Monoclinic TiTaNi2Si4 from first principles

This crystal was derived from TiWNi2Si4 (Pm; itself made from TiSi by substitution) by replacing W by Ta.

How was it computed?
The DFT code relaxed the cell in PBE, with the DFT code's soft PAW datasets, plane waves to 420 eV, Gaussian smearing of 0.1 eV. A copy was also relaxed with the machine-learned potential MACE-MPA-0.

Computing times, on virtual CPUs of a shared Intel Xeon (Granite Rapids) server
Method | k-points | One run
PBE | 9×12×6 | 2.4 min on 2 CPUs
r2SCAN | 9×12×6 | 3.3 min on 1 CPU
MACE-MPA-0 | n/a | under 1 s on 1 CPU
One run is the wall time to compute the 8-atom cell from scratch, at fixed geometry with those k-points, plus any analysis of its bands, orbitals and charges, which differs between methods.

A machine-learned potential finds that this structure, once disturbed, distorts and gains at least 38 meV per atom. The density of states is a broadened average over interpolated bands, and can be 20% or more from the value at the Fermi level itself. The properties listed below are for a state with no moment on Ni.

Where are the atoms?
The crystal is monoclinic (P2/m). Its primitive cell in fractional coordinates:
a, b, c = 4.504, 3.458, 7.062 Å; α, β, γ = 90°, 89.76°, 90°
Si 0.8992 0.5 0.4959
Si 0.314 0 0.4999
Si 0.186 0 0.0001
Si 0.6008 0.5 0.0041
Ti 0.75 0 0.25
Ni 0.25 0.5 0.75
Ni 0.25 0.5 0.25
Ta 0.75 0 0.75

What is known of its stability?
At 0 K, MACE-MPA-0 finds no imaginary vibration in a supercell of 64 atoms.

What does the calculation predict?
Method | Formation energy (eV/atom) | Volume per atom (Å³) | Bulk modulus (GPa) | Density of states at E_F (states/eV per atom)
PBE | −0.423 | 13.75 | n/a | 0.53
MACE-MPA-0 | −0.437 | 13.59 | 163 | n/a

It has no band gap in PBE.